HfCuNi3Zn (R3m)

HfCuNi3Zn was modelled from HfCu4Zn (F-43m) by replacing 75% of the Cu by Mn in an ordered pattern, then replacing Mn by Ni.

How was it computed?
The geometry is from r2SCAN (500 eV cutoff) under symmetry constraints. Values from the hybrid HSE06, PBEsol and the hybrid HSE03+SOC follow a separate relaxation.

Computing times, on virtual CPUs of a shared AMD EPYC server
Method | k-points | One run
r2SCAN | 9×9×9 | 75 s on 1 CPU
PBEsol | 9×9×9 | 56 s on 1 CPU
r2SCAN (second run) | 9×9×9 | 56 s on 1 CPU
HSE06 | 7×7×7 | 88 s on 4 CPUs
HSE03+SOC | 7×7×7 | 6.5 min on 16 CPUs
One run is the wall time to compute the 6-atom cell from scratch, at fixed geometry with those k-points, plus any analysis of its bands, orbitals and charges, which differs between methods.

The properties listed below are for a state with no moment on Ni. HSE06 tends to make a metal's bands too wide and its moments too large, so a GGA is often nearer to measurement. HSE03+SOC tends to make a metal's bands too wide and its moments too large, so a GGA is often nearer to measurement. HSE03 is the screened hybrid HSE with about the range that was first printed for it, which is shorter than HSE06's. The density of states is a broadened average over interpolated bands, and can be 20% or more from the value at the Fermi level itself.

Where are the atoms?
data_HfCuNi3Zn
_symmetry_space_group_name_H-M 'R3m'
_symmetry_Int_Tables_number 160
_cell_length_a 4.789
_cell_length_b 4.789
_cell_length_c 11.497
_cell_angle_alpha 90
_cell_angle_beta 90
_cell_angle_gamma 120
loop_
_atom_site_label
_atom_site_fract_x
_atom_site_fract_y
_atom_site_fract_z
Ni1 0.1676 0.3351 0.2093
Cu1 0 0 0.3765
Zn1 0 0 0.7488
Hf1 0 0 0.9969

What does the calculation predict?
Property | Method and value
Formation energy (eV/atom) | r2SCAN gives −0.334, PBEsol gives −0.362
Volume per atom (Å³) | r2SCAN gives 12.69, HSE06 gives 12.86, PBEsol gives 12.55, HSE03+SOC gives 12.88
Bulk modulus (GPa) | PBEsol gives 185
Density of states at E_F (states/eV per atom) | r2SCAN gives 0.60, HSE06 gives 0.45, PBEsol gives 0.62, HSE03+SOC gives 0.49
Shear modulus (GPa) | PBEsol gives 78
Debye temperature from elasticity (K) | PBEsol gives 388
Highest phonon at Γ (cm⁻¹) | r2SCAN gives 388, HSE06 gives 378, PBEsol gives 395

It has no band gap in r2SCAN. It has none in HSE06 or HSE03+SOC either.

What is known of its stability?
At 0 K, r2SCAN finds no imaginary vibration at the zone centre.